Relaxed structures: PbSnSeTe

In PbSnSeTe, a fraction x of the Te atoms was replaced by S. Every composition used one cell of 8 atoms with 2 of these sites, and the atoms and the lattice relaxed.

PbSnSeTe (Pmm2), relaxed in vdW-DF2 (VASP):
{"group": "Pmm2", "cell": {"a": 4.575, "b": 6.589, "c": 9.547}, "sites": [["Pb", "1a", 0, 0, 0.0253], ["Pb", "1a", 0, 0, 0.5033], ["Se", "1b", 0, 0.5, 0.9794], ["Se", "1c", 0.5, 0, 0.2364], ["Sn", "1d", 0.5, 0.5, 0.2554], ["Sn", "1d", 0.5, 0.5, 0.7834], ["Te", "1b", 0, 0.5, 0.4763], ["Te", "1c", 0.5, 0, 0.7405]]}

PbSnSeTe (Pmm2), relaxed in SCAN (VASP):
{"group": "Pmm2", "cell": {"a": 4.384, "b": 6.294, "c": 9.04}, "sites": [["Pb", "1a", 0, 0, 0.0223], ["Pb", "1a", 0, 0, 0.5004], ["Se", "1b", 0, 0.5, 0.9788], ["Se", "1c", 0.5, 0, 0.2408], ["Sn", "1d", 0.5, 0.5, 0.2544], ["Sn", "1d", 0.5, 0.5, 0.7781], ["Te", "1b", 0, 0.5, 0.4814], ["Te", "1c", 0.5, 0, 0.7438]]}

PbSnSeTe (Pmm2), relaxed in HISS (our DFT code):
{"group": "Pmm2", "cell": {"a": 4.386, "b": 6.284, "c": 9.019}, "sites": [["Pb", "1a", 0, 0, 0.0197], ["Pb", "1a", 0, 0, 0.4962], ["Se", "1b", 0, 0.5, 0.9807], ["Se", "1c", 0.5, 0, 0.2424], ["Sn", "1d", 0.5, 0.5, 0.254], ["Sn", "1d", 0.5, 0.5, 0.7799], ["Te", "1b", 0, 0.5, 0.4817], ["Te", "1c", 0.5, 0, 0.7453]]}

Pb2Sn2Se2TeS (Pmm2), unstable to distortion according to a learned potential, relaxed in PBEsol (our DFT code):
{"group": "Pmm2", "cell": {"a": 4.274, "b": 6.116, "c": 8.542}, "sites": [["Pb", "1a", 0, 0, 0.5123], ["Pb", "1a", 0, 0, 0.9948], ["S", "1c", 0.5, 0, 0.7516], ["Se", "1b", 0, 0.5, 0.9975], ["Se", "1c", 0.5, 0, 0.2492], ["Sn", "1d", 0.5, 0.5, 0.2363], ["Sn", "1d", 0.5, 0.5, 0.761], ["Te", "1b", 0, 0.5, 0.4974]]}

Pb2Sn2Se2TeS (Pmm2), unstable to distortion according to a learned potential, relaxed in vdW-DF2 (VASP):
{"group": "Pmm2", "cell": {"a": 4.473, "b": 6.425, "c": 9.368}, "sites": [["Pb", "1a", 0, 0, 0.017], ["Pb", "1a", 0, 0, 0.5404], ["S", "1c", 0.5, 0, 0.7417], ["Se", "1b", 0, 0.5, 0.9721], ["Se", "1c", 0.5, 0, 0.235], ["Sn", "1d", 0.5, 0.5, 0.2479], ["Sn", "1d", 0.5, 0.5, 0.7712], ["Te", "1b", 0, 0.5, 0.4748]]}

Pb2Sn2Se2TeS (Pmm2), unstable to distortion according to a learned potential, relaxed in SCAN (VASP):
{"group": "Pmm2", "cell": {"a": 4.281, "b": 6.154, "c": 8.911}, "sites": [["Pb", "1a", 0, 0, 0.0165], ["Pb", "1a", 0, 0, 0.5379], ["S", "1c", 0.5, 0, 0.7449], ["Se", "1b", 0, 0.5, 0.9718], ["Se", "1c", 0.5, 0, 0.2404], ["Sn", "1d", 0.5, 0.5, 0.2455], ["Sn", "1d", 0.5, 0.5, 0.7659], ["Te", "1b", 0, 0.5, 0.4769]]}

Pb2Sn2Se2TeS (Pmm2), unstable to distortion according to a learned potential, relaxed in HISS (our DFT code):
{"group": "Pmm2", "cell": {"a": 4.292, "b": 6.151, "c": 8.859}, "sites": [["Pb", "1a", 0, 0, 0.0135], ["Pb", "1a", 0, 0, 0.5343], ["S", "1c", 0.5, 0, 0.744], ["Se", "1b", 0, 0.5, 0.9754], ["Se", "1c", 0.5, 0, 0.2395], ["Sn", "1d", 0.5, 0.5, 0.2458], ["Sn", "1d", 0.5, 0.5, 0.7683], ["Te", "1b", 0, 0.5, 0.4791]]}

PbSnSeS (Pmm2), relaxed in r2SCAN (our DFT code):
{"group": "Pmm2", "cell": {"a": 4.211, "b": 6.021, "c": 8.649}, "sites": [["Pb", "1a", 0, 0, 0.0004], ["Pb", "1a", 0, 0, 0.5148], ["S", "1b", 0, 0.5, 0.4746], ["S", "1c", 0.5, 0, 0.7507], ["Se", "1b", 0, 0.5, 0.9751], ["Se", "1c", 0.5, 0, 0.2528], ["Sn", "1d", 0.5, 0.5, 0.2741], ["Sn", "1d", 0.5, 0.5, 0.7575]]}

PbSnSeS (Pmm2), relaxed in PBEsol (our DFT code):
{"group": "Pmm2", "cell": {"a": 4.177, "b": 5.949, "c": 8.413}, "sites": [["Pb", "1a", 0, 0, 0.5114], ["Pb", "1a", 0, 0, 0.996], ["S", "1b", 0, 0.5, 0.4868], ["S", "1c", 0.5, 0, 0.7497], ["Se", "1b", 0, 0.5, 0.9871], ["Se", "1c", 0.5, 0, 0.2513], ["Sn", "1d", 0.5, 0.5, 0.2672], ["Sn", "1d", 0.5, 0.5, 0.7505]]}

PbSnSeS (Pmm2), relaxed in vdW-DF2 (VASP):
{"group": "Pmm2", "cell": {"a": 4.364, "b": 6.264, "c": 9.068}, "sites": [["Pb", "1a", 0, 0, 0.0074], ["Pb", "1a", 0, 0, 0.5213], ["S", "1b", 0, 0.5, 0.4758], ["S", "1c", 0.5, 0, 0.7402], ["Se", "1b", 0, 0.5, 0.9739], ["Se", "1c", 0.5, 0, 0.2439], ["Sn", "1d", 0.5, 0.5, 0.2781], ["Sn", "1d", 0.5, 0.5, 0.7595]]}

PbSnSeS (Pmm2), relaxed in HISS (our DFT code):
{"group": "Pmm2", "cell": {"a": 4.191, "b": 5.993, "c": 8.651}, "sites": [["Pb", "1a", 0, 0, 0.0009], ["Pb", "1a", 0, 0, 0.5151], ["S", "1b", 0, 0.5, 0.4737], ["S", "1c", 0.5, 0, 0.7503], ["Se", "1b", 0, 0.5, 0.974], ["Se", "1c", 0.5, 0, 0.2528], ["Sn", "1d", 0.5, 0.5, 0.2749], ["Sn", "1d", 0.5, 0.5, 0.7583]]}
